Crystal record: Ca2W2N5 (C2/m)

This crystal was built from Sr2W2N5 (C2/m) by replacing Sr by Ca.

Structure relaxed by PBEsol in the program VASP. Relaxed separately: the machine-learned potential PET-OMAD-S and r2SCAN (VASP).

Computing times, on virtual CPUs of a shared Intel Xeon server
Method | k-points | One run
PBEsol (VASP) | 9×9×5 | 3.3 min on 2 CPUs
MS-PBEl (VASP) | 9×9×5 | 4.6 min on 4 CPUs
r2SCAN (VASP) | 9×9×5 | 2.9 min on 8 CPUs
PET-OMAD-S | n/a | under 1 s on 1 CPU
One run is the wall time to compute the 9-atom cell from scratch, at fixed geometry with those k-points, plus any analysis of its bands, orbitals and charges, which differs between methods.

The density of states is a broadened average over interpolated bands, and can be 20% or more from the value at the Fermi level itself.

The crystal is monoclinic (C2/m). Its primitive cell in JSON:
{"lattice_angstrom": [[6.1657, -1.8384, 0.072], [6.1657, 1.8384, 0.072], [-1.087, 0.0, 5.7097]], "species": ["N", "N", "N", "N", "N", "Ca", "Ca", "W", "W"], "fractional": [[0.0, 0.0, 0.0], [0.1114, 0.1114, 0.5827], [0.8886, 0.8886, 0.4173], [0.3202, 0.3202, 0.9829], [0.6798, 0.6798, 0.0171], [0.4254, 0.4254, 0.691], [0.5746, 0.5746, 0.309], [0.1453, 0.1453, 0.8938], [0.8547, 0.8547, 0.1062]]}

Property | Method and value
Formation energy (eV/atom) | PBEsol gives −0.883, PET-OMAD-S gives −0.895, r2SCAN gives −0.954
Volume per atom (Å³) | PBEsol gives 14.41, PET-OMAD-S gives 14.43, r2SCAN gives 14.65
Bulk modulus (GPa) | PET-OMAD-S gives 133
Density of states at E_F (states/eV per atom) | PBEsol gives 0.19, r2SCAN gives 0.18

It has no band gap in PBEsol, and the states at the Fermi level are mainly W d.

At 0 K, PET-OMAD-S finds no imaginary vibration in a supercell of 72 atoms.